CsCr3TaO9 (Pmn21)

The starting structure is that of RbTi3NbO9 (Pmn21), with Ti replaced by Cr, Nb replaced by Ta, and Rb replaced by Cs.

Method
VASP relaxed the atoms and the lattice in PBE+U, with PBE PAW potentials (O, Cr_pv, Cs_sv, Ta_pv), a 520 eV cutoff, Gaussian smearing of 0.05 eV, U = 3.7 eV on Cr d and 6×4×2 k-points along the computed cell's own vectors. r2SCAN was run once at that geometry, with no U, from the same starting spins. Its potential for Cr has the 3p shell in the core. The spins are collinear and spin–orbit coupling is left out, so no moment has an orbital part. An atom's moment is the part within a sphere round it, so the atoms' moments needn't add up to the cell's. In a test, such moments on V to Ni lay typically 0.2 to 0.4 μB from measured ordered moments. In a test, a search of spin orders like the one below ended with antiparallel spins for three in four known antiferromagnets, and with parallel ones for seven in eight ferromagnets.

Computing times, on virtual CPUs of a shared Intel Xeon server
Method | k-points | Work | Runs | Total CPU time
PBE+U (VASP) | 6×4×2 | 1 cell of 28 atoms, relaxed | 6 | 6.9 h
r2SCAN (VASP) | 6×4×2 | 1 cell of 28 atoms, fixed geometry | 1 | 2.9 h
A total includes any relaxation, mostly from another method's geometry, and further runs for band edges, spin states, other properties or references, whose cells and meshes can differ.

The PBE+U formation energy is against the pure elements, each relaxed by the same method but with no U on Cr. It includes the fitted corrections of Wang et al. (2021) that the Materials Project uses: −0.687 eV for each O and −1.999 eV for each Cr. In a test on known compounds, such values lay typically 0.05 eV per atom from measured enthalpies, and over 0.18 in one case of ten. It doesn't show whether the crystal is stable against other compounds.

Structure
The crystal is orthorhombic, Pmn21 (No. 31), with a = 3.947 Å, b = 6.269 Å, c = 14.914 Å. These and the sites are of the conventional cell, and the computed one has 28 atoms.

Element | Site | Position | Spin moment in PBE+U (μB) | Spin moment in r2SCAN (μB)
O | 2a | 0, 0.6481, 0.9918 | −0.06 | −0.02
O | 2a | 0, 0.6436, 0.5125 | −0.05 | −0.02
O | 2a | 0, 0.0594, 0.4177 | −0.07 | −0.05
O | 2a | 0, 0.0640, 0.0842 | −0.31 | −0.30
O | 2a | 0, 0.8289, 0.2492 | −0.02 | −0.01
O | 2a | 0, 0.4603, 0.3597 | −0.04 | −0.02
O | 2a | 0, 0.4794, 0.1417 | −0.25 | −0.19
O | 2a | 0, 0.2458, 0.9054 | −0.04 | −0.01
O | 2a | 0, 0.2390, 0.5934 | −0.15 | −0.13
Cr | 2a | 0, 0.3175, 0.4713 | 2.21 | 2.12
Cr | 2a | 0, 0.3225, 0.0359 | 2.27 | 2.14
Cr | 2a | 0, 0.7661, 0.1173 | 2.45 | 2.37
Cs | 2a | 0, 0.7729, 0.7487 | −0.01 | −0.01
Ta | 2a | 0, 0.7671, 0.3711 | 0.04 | 0.06

Results
Property | Method and value
Net spin moment of the 28-atom cell | PBE+U gives 12.00 μB, r2SCAN gives 12.00 μB
Formation energy | PBE+U gives −2.350 eV/atom
Volume | PBE+U gives 13.18 Å³ per atom

In PBE+U the state given has parallel spins, and a gap at the computed k-points. Its spins started with sizes of 4 μB on Cr. The crystal was first relaxed from a start with parallel spins, and two other patterns of signs were then tried at that geometry. The first state is the one given. The nearest other had antiparallel spins that don't cancel, with a net moment of 4.00 μB for this cell, and lay 28 meV per atom of Cr above it. An order that wasn't tried may lie lower. The relaxation kept the symmetry of the atoms and their starting spins. Any distortions of under 0.02 Å were then averaged out.